LaZnSi (I-4m2)

This crystal was derived from LaAuSi (I-4m2) by replacing Au by Zn.

Method
Our DFT code relaxed the cell in r2SCAN, with our DFT code's soft PAW datasets, plane waves to 500 eV, Gaussian smearing of 0.1 eV. A copy was also relaxed with PBEsol (our DFT code).

Computing times, on virtual CPUs of a shared AMD EPYC server
Method | k-points | One run
r2SCAN (our DFT code) | 9×9×9 | 90 s on 1 CPU
PBEsol (our DFT code) | 9×9×9 | 49 s on 1 CPU
r2SCAN+D4 (VASP) | 9×9×9 | not given
HSE06 (our DFT code) | 7×7×7 | 61 s on 4 CPUs
One run is the wall time to compute the 6-atom cell from scratch, at fixed geometry with those k-points, plus any analysis of its bands, orbitals and charges, which differs between methods.

The plasma energy is the unscreened one, from the bands' slopes on the Fermi surface, which was sampled on a fine grid of its own, and not on the k-mesh. It is not the plasmon's energy, which is shifted by transitions between bands. Among metals that have been measured, Drude fits to optical data mostly come within 10% of such values for simple and noble metals. They are up to about 40% lower for transition metals and their compounds, and lower still for strongly correlated ones. The mean over directions is a root mean square. The resistivity is only the part that phonons cause in a perfect, ordered crystal, by the Boltzmann equation with harmonic phonons and no thermal expansion. In tests, half of 74 compounds measured 1.1 to 2 times r2SCAN's value, or 1.2 to 2.1 times PBEsol's, in part from their defects. A quarter measured more, carbides often several times as much, and a few about a third less than was computed. The mean over directions is the inverse of the mean conductivity, and is near a polycrystal's value.

Structure
The crystal is tetragonal (I-4m2). Its primitive cell in POSCAR format:
LaZnSi
1.0
0 -4.2922 0
-4.2922 0 0
2.1461 -2.1461 -7.2889
Si La Zn
2 2 2
Direct
0.6683 0.8317 0.6635
0.8317 0.6683 0.3365
0 0 0
0.25 0.25 0.5
0.4156 0.5844 0.1689
0.5844 0.4156 0.8311

Properties
Property | Method and value
Formation energy (eV/atom) | r2SCAN gives −0.693, PBEsol gives −0.646
Volume per atom (Å³) | r2SCAN gives 22.38, PBEsol gives 21.55
Resistivity from phonons at 300 K (mean over directions), in μΩ cm | r2SCAN gives 107.8, PBEsol gives 64.0
Drude plasma energy (mean over directions), in eV | r2SCAN gives 2.95, PBEsol gives 2.90

It has no band gap in r2SCAN. It has none in HSE06 either. VdW-DF2 in the program VASP disagrees on the volume per atom, giving 24.22 Å³.

Stability
At 0 K, r2SCAN finds no imaginary vibration in a supercell of 162 atoms.